Relaxed structures: FeAl

The crystal structure of FeAl was changed from Pnma to CsCl type or CuPt type. The composition was held, and the atoms and the lattice relaxed within each structure's symmetry.

FeAl (Pm-3m), spin-polarized, relaxed in PBEsol (GPAW):
{"group": "Pm-3m", "cell": {"a": 2.856}, "sites": [["Al", "1a", 0, 0, 0], ["Fe", "1b", 0.5, 0.5, 0.5]]}

FeAl (R-3m), spin-polarized, not the ground state, relaxed in PBEsol (GPAW):
{"group": "R-3m", "cell": {"a": 2.673, "c": 12.243}, "sites": [["Al", "3a", 0, 0, 0], ["Fe", "3b", 0, 0, 0.5]]}

FeAl (R-3m), spin-polarized, not the ground state, relaxed in r2SCAN (VASP):
{"group": "R-3m", "cell": {"a": 2.682, "c": 12.568}, "sites": [["Al", "3a", 0, 0, 0], ["Fe", "3b", 0, 0, 0.5]]}
